Relaxed structures: Sr3Sn2O7

In Sr3Sn2O7, every Sr atom was replaced by Ca, Ba or Pb. Each began in the structure of Sr3Sn2O7, and the atoms and the lattice relaxed within its symmetry.

Ca3Sn2O7 (Cmcm), unstable to distortion according to a learned potential, relaxed in PBEsol (VASP):
{"group": "Cmcm", "cell": {"a": 19.683, "b": 5.688, "c": 5.635}, "sites": [["Ca", "4c", 0, 0.2243, 0.75], ["Ca", "8g", 0.1916, 0.2407, 0.75], ["O", "4c", 0, 0.3654, 0.25], ["O", "8e", 0.0754, 0, 0], ["O", "8e", 0.1266, 0.5, 0], ["O", "8g", 0.2005, 0.1555, 0.25], ["Sn", "8g", 0.1006, 0.2538, 0.25]]}

Pb3Sn2O7 (Cmcm), unstable to distortion according to a learned potential, relaxed in PBEsol (VASP):
{"group": "Cmcm", "cell": {"a": 20.77, "b": 5.83, "c": 5.749}, "sites": [["O", "4c", 0, 0.3224, 0.25], ["O", "8e", 0.081, 0, 0], ["O", "8e", 0.1135, 0.5, 0], ["O", "8g", 0.1948, 0.1799, 0.25], ["Pb", "4c", 0, 0.2349, 0.75], ["Pb", "8g", 0.1903, 0.2352, 0.75], ["Sn", "8g", 0.0973, 0.2539, 0.25]]}

Ba3Sn2O7 (Fmmm), held on the lattice of Sr3Sn2O7, relaxed in r2SCAN (VASP):
{"group": "Fmmm", "cell": {"a": 5.731, "b": 5.808, "c": 20.585}, "sites": [["Ba", "4a", 0, 0, 0], ["Ba", "8i", 0, 0, 0.1857], ["O", "4b", 0, 0, 0.5], ["O", "8i", 0, 0, 0.3051], ["O", "16j", 0.25, 0.25, 0.0954], ["Sn", "8i", 0, 0, 0.4027]]}

Ba3Sn2O7 (started in Fmmm), held on the lattice of Sr3Sn2O7, relaxed in PBEsol (VASP):
{"group": "Cmcm", "cell": {"a": 20.455, "b": 5.819, "c": 5.721}, "sites": [["Ba", "4c", 0, 0.2501, 0.75], ["Ba", "8g", 0.1852, 0.25, 0.75], ["O", "4c", 0, 0.2505, 0.25], ["O", "8e", 0.0954, 0, 0], ["O", "8e", 0.0956, 0.5, 0], ["O", "8g", 0.196, 0.2497, 0.25], ["Sn", "8g", 0.0978, 0.25, 0.25]]}
